Relaxed structures: SnGeO4

In SnGeO4, one Ge atom in 8 (site 1 of 2) was replaced by Ga or Bi. All runs used one cell of 48 atoms, in which the atoms and the lattice relaxed.

SnGeO4 (Pmmm), relaxed in r2SCAN+D3(BJ):
{"group": "Pmmm", "cell": {"a": 3.04, "b": 6.475, "c": 6.521}, "sites": [["Ge", "1a", 0, 0, 0], ["Ge", "1d", 0.5, 0, 0.5], ["O", "2o", 0.5, 0.1821, 0], ["O", "2p", 0.5, 0.2908, 0.5], ["O", "2q", 0, 0, 0.3074], ["O", "2r", 0, 0.5, 0.1966], ["Sn", "1f", 0.5, 0.5, 0], ["Sn", "1g", 0, 0.5, 0.5]]}

Ga substituting for Ge (site 1 of 2) in SnGeO4 (Pmmm), 1 in 8, relaxed in r2SCAN:
{"group": "Fmmm", "cell": {"a": 12.214, "b": 13.015, "c": 13.082}, "sites": [["Ga", "4b", 0, 0, 0.5], ["Ge", "4a", 0, 0, 0], ["Ge", "8g", 0.2492, 0, 0], ["Ge", "16n", 0.1258, 0, 0.2537], ["O", "8h", 0, 0.1439, 0], ["O", "8h", 0, 0.1489, 0.5], ["O", "16k", 0.25, 0.0913, 0.25], ["O", "16m", 0, 0.0907, 0.2521], ["O", "16n", 0.1244, 0, 0.0965], ["O", "16n", 0.1308, 0, 0.4017], ["O", "16o", 0.2497, 0.1457, 0], ["O", "32p", 0.1251, 0.2487, 0.152], ["Sn", "8c", 0, 0.25, 0.25], ["Sn", "8f", 0.25, 0.25, 0.25], ["Sn", "16o", 0.1246, 0.2499, 0]]}

Ga substituting for Ge (site 1 of 2) in SnGeO4 (Pmmm), 1 in 8, relaxed in PBEsol:
{"group": "Fmmm", "cell": {"a": 12.261, "b": 13.057, "c": 13.123}, "sites": [["Ga", "4b", 0, 0, 0.5], ["Ge", "4a", 0, 0, 0], ["Ge", "8g", 0.249, 0, 0], ["Ge", "16n", 0.1257, 0, 0.2541], ["O", "8h", 0, 0.1444, 0], ["O", "8h", 0, 0.1489, 0.5], ["O", "16k", 0.25, 0.0912, 0.25], ["O", "16m", 0, 0.0906, 0.2522], ["O", "16n", 0.1243, 0, 0.0963], ["O", "16n", 0.1306, 0, 0.4022], ["O", "16o", 0.2496, 0.1461, 0], ["O", "32p", 0.1251, 0.2487, 0.1522], ["Sn", "8c", 0, 0.25, 0.25], ["Sn", "8f", 0.25, 0.25, 0.25], ["Sn", "16o", 0.1246, 0.25, 0]]}

Ga substituting for Ge (site 1 of 2) in SnGeO4 (Pmmm), 1 in 8, relaxed in r2SCAN+D3(BJ):
{"group": "Fmmm", "cell": {"a": 12.201, "b": 12.981, "c": 13.048}, "sites": [["Ga", "4b", 0, 0, 0.5], ["Ge", "4a", 0, 0, 0], ["Ge", "8g", 0.2493, 0, 0], ["Ge", "16n", 0.1257, 0, 0.2535], ["O", "8h", 0, 0.1438, 0], ["O", "8h", 0, 0.1488, 0.5], ["O", "16k", 0.25, 0.0914, 0.25], ["O", "16m", 0, 0.0908, 0.252], ["O", "16n", 0.1244, 0, 0.0967], ["O", "16n", 0.1307, 0, 0.4016], ["O", "16o", 0.2497, 0.1456, 0], ["O", "32p", 0.1251, 0.2487, 0.152], ["Sn", "8c", 0, 0.25, 0.25], ["Sn", "8f", 0.25, 0.25, 0.25], ["Sn", "16o", 0.1246, 0.2499, 0]]}

Bi substituting for Ge (site 1 of 2) in SnGeO4 (Pmmm), 1 in 8, relaxed in r2SCAN:
{"group": "Fmmm", "cell": {"a": 12.339, "b": 13.133, "c": 13.155}, "sites": [["Bi", "4a", 0, 0, 0], ["Ge", "4b", 0, 0, 0.5], ["Ge", "8g", 0.2447, 0, 0.5], ["Ge", "16o", 0.1271, 0.2478, 0.5], ["O", "8i", 0, 0, 0.1631], ["O", "8i", 0, 0, 0.3603], ["O", "16j", 0.25, 0.25, 0.0917], ["O", "16m", 0, 0.2469, 0.0902], ["O", "16n", 0.2466, 0, 0.1457], ["O", "16o", 0.1242, 0.0959, 0.5], ["O", "16o", 0.1399, 0.1026, 0], ["O", "32p", 0.1251, 0.1523, 0.2533], ["Sn", "8c", 0, 0.25, 0.25], ["Sn", "8f", 0.25, 0.25, 0.25], ["Sn", "16n", 0.1265, 0, 0.2585]]}

Bi substituting for Ge (site 1 of 2) in SnGeO4 (Pmmm), 1 in 8, relaxed in PBEsol:
{"group": "Fmmm", "cell": {"a": 12.39, "b": 13.175, "c": 13.189}, "sites": [["Bi", "4a", 0, 0, 0], ["Ge", "4b", 0, 0, 0.5], ["Ge", "8g", 0.2447, 0, 0.5], ["Ge", "16o", 0.1269, 0.2476, 0.5], ["O", "8i", 0, 0, 0.1626], ["O", "8i", 0, 0, 0.3597], ["O", "16j", 0.25, 0.25, 0.0915], ["O", "16m", 0, 0.247, 0.0902], ["O", "16n", 0.2465, 0, 0.1459], ["O", "16o", 0.1241, 0.0956, 0.5], ["O", "16o", 0.1389, 0.1022, 0], ["O", "32p", 0.1251, 0.1524, 0.2531], ["Sn", "8c", 0, 0.25, 0.25], ["Sn", "8f", 0.25, 0.25, 0.25], ["Sn", "16n", 0.1265, 0, 0.2585]]}

Bi substituting for Ge (site 1 of 2) in SnGeO4 (Pmmm), 1 in 8, relaxed in r2SCAN+D3(BJ):
{"group": "Fmmm", "cell": {"a": 12.33, "b": 13.096, "c": 13.119}, "sites": [["Bi", "4a", 0, 0, 0], ["Ge", "4b", 0, 0, 0.5], ["Ge", "8g", 0.2446, 0, 0.5], ["Ge", "16o", 0.1271, 0.248, 0.5], ["O", "8i", 0, 0, 0.1631], ["O", "8i", 0, 0, 0.3603], ["O", "16j", 0.25, 0.25, 0.0918], ["O", "16m", 0, 0.2468, 0.0903], ["O", "16n", 0.2466, 0, 0.1456], ["O", "16o", 0.1241, 0.0961, 0.5], ["O", "16o", 0.1399, 0.1027, 0], ["O", "32p", 0.1251, 0.1522, 0.2533], ["Sn", "8c", 0, 0.25, 0.25], ["Sn", "8f", 0.25, 0.25, 0.25], ["Sn", "16n", 0.1265, 0, 0.2586]]}
